Relaxed structures: Y4BiTe3

One point defect at a time was put into Y4BiTe3: Y vacancy (next to 1 Bi and 5 Te); Bi-on-Te antisite (site 1 of 2). The perfect cell has 40 atoms. Its lattice was held, and the atoms relaxed.

Y4BiTe3 (I4/mmm), relaxed in PBEsol:
{"group": "I4/mmm", "cell": {"a": 6.117, "c": 12.251}, "sites": [["Bi", "2a", 0, 0, 0], ["Te", "2b", 0, 0, 0.5], ["Te", "4d", 0, 0.5, 0.25], ["Y", "4c", 0, 0.5, 0], ["Y", "4e", 0, 0, 0.2514]]}

Y4BiTe3 (I4/mmm), relaxed in r2SCAN+SOC:
{"group": "I4/mmm", "cell": {"a": 6.198, "c": 12.415}, "sites": [["Bi", "2a", 0, 0, 0], ["Te", "2b", 0, 0, 0.5], ["Te", "4d", 0, 0.5, 0.25], ["Y", "4c", 0, 0.5, 0], ["Y", "4e", 0, 0, 0.2502]]}

A neutral Y vacancy (next to 1 Bi and 5 Te) in Y4BiTe3 (I4/mmm), 40-atom cell, relaxed in r2SCAN:
{"group": "I4", "cell": {"a": 13.867, "c": 12.422}, "sites": [["Bi", "2a", 0, 0, 0.0115], ["Bi", "8c", 0.1012, 0.3003, 0.4996], ["Te", "2a", 0, 0, 0.5008], ["Te", "4b", 0, 0.5, 0.2495], ["Te", "8c", 0.099, 0.8023, 0.2498], ["Te", "8c", 0.1001, 0.7998, 0.7492], ["Te", "8c", 0.1008, 0.3003, 0.9996], ["Y", "2a", 0, 0, 0.7554], ["Y", "4b", 0, 0.5, 0.4996], ["Y", "8c", 0.0981, 0.8018, 0.9998], ["Y", "8c", 0.0989, 0.8003, 0.4984], ["Y", "8c", 0.0991, 0.2983, 0.25], ["Y", "8c", 0.1008, 0.2994, 0.7493]]}

A neutral Y vacancy (next to 1 Bi and 5 Te) in Y4BiTe3 (I4/mmm), 40-atom cell, relaxed in PBEsol:
{"group": "I4", "cell": {"a": 13.678, "c": 12.251}, "sites": [["Bi", "2a", 0, 0, 0.0152], ["Bi", "8c", 0.1014, 0.3002, 0.4996], ["Te", "2a", 0, 0, 0.4989], ["Te", "4b", 0, 0.5, 0.2494], ["Te", "8c", 0.0973, 0.8057, 0.2498], ["Te", "8c", 0.0991, 0.7995, 0.7491], ["Te", "8c", 0.1007, 0.3002, 0.9994], ["Y", "2a", 0, 0, 0.755], ["Y", "4b", 0, 0.5, 0.4995], ["Y", "8c", 0.0982, 0.8016, 0.9995], ["Y", "8c", 0.0989, 0.8, 0.4988], ["Y", "8c", 0.0994, 0.2989, 0.2488], ["Y", "8c", 0.1028, 0.3003, 0.7504]]}

A neutral Y vacancy (next to 1 Bi and 5 Te) in Y4BiTe3 (I4/mmm), 40-atom cell, relaxed in r2SCAN+SOC:
{"group": "I4", "cell": {"a": 13.86, "c": 12.415}, "sites": [["Bi", "2a", 0, 0, 0.0112], ["Bi", "8c", 0.1013, 0.3003, 0.4995], ["Te", "2a", 0, 0, 0.5005], ["Te", "4b", 0, 0.5, 0.2497], ["Te", "8c", 0.0989, 0.8025, 0.2499], ["Te", "8c", 0.1001, 0.7997, 0.7493], ["Te", "8c", 0.1008, 0.3003, 0.9995], ["Y", "2a", 0, 0, 0.7551], ["Y", "4b", 0, 0.5, 0.4997], ["Y", "8c", 0.0981, 0.8018, 0.9999], ["Y", "8c", 0.0989, 0.8002, 0.4986], ["Y", "8c", 0.0991, 0.2984, 0.2499], ["Y", "8c", 0.1008, 0.2994, 0.7492]]}

A neutral Bi-on-Te antisite (site 1 of 2) in Y4BiTe3 (I4/mmm), 40-atom cell, relaxed in r2SCAN:
{"group": "I4/m", "cell": {"a": 13.867, "c": 12.422}, "sites": [["Bi", "2a", 0, 0, 0], ["Bi", "2b", 0, 0, 0.5], ["Bi", "8h", 0.1003, 0.3004, 0.5], ["Te", "4d", 0, 0.5, 0.25], ["Te", "8h", 0.0998, 0.3, 0], ["Te", "16i", 0.1004, 0.7998, 0.2499], ["Y", "4c", 0, 0.5, 0], ["Y", "4e", 0, 0, 0.2497], ["Y", "8h", 0.0997, 0.8001, 0.5], ["Y", "8h", 0.0998, 0.8004, 0], ["Y", "16i", 0.0996, 0.3001, 0.2497]]}

A neutral Bi-on-Te antisite (site 1 of 2) in Y4BiTe3 (I4/mmm), 40-atom cell, relaxed in PBEsol:
{"group": "I4/m", "cell": {"a": 13.678, "c": 12.251}, "sites": [["Bi", "2a", 0, 0, 0], ["Bi", "2b", 0, 0, 0.5], ["Bi", "8h", 0.1003, 0.3002, 0.5], ["Te", "4d", 0, 0.5, 0.25], ["Te", "8h", 0.0992, 0.2999, 0], ["Te", "16i", 0.1003, 0.7999, 0.25], ["Y", "4c", 0, 0.5, 0], ["Y", "4e", 0, 0, 0.25], ["Y", "8h", 0.1002, 0.8005, 0], ["Y", "8h", 0.1003, 0.799, 0.5], ["Y", "16i", 0.0998, 0.3001, 0.2484]]}

A neutral Bi-on-Te antisite (site 1 of 2) in Y4BiTe3 (I4/mmm), 40-atom cell, relaxed in r2SCAN+SOC:
{"group": "I4/m", "cell": {"a": 13.86, "c": 12.415}, "sites": [["Bi", "2a", 0, 0, 0], ["Bi", "2b", 0, 0, 0.5], ["Bi", "8h", 0.1003, 0.3003, 0.5], ["Te", "4d", 0, 0.5, 0.25], ["Te", "8h", 0.0998, 0.3, 0], ["Te", "16i", 0.1003, 0.7999, 0.2499], ["Y", "4c", 0, 0.5, 0], ["Y", "4e", 0, 0, 0.2498], ["Y", "8h", 0.0997, 0.8002, 0.5], ["Y", "8h", 0.0998, 0.8004, 0], ["Y", "16i", 0.0996, 0.3001, 0.2497]]}
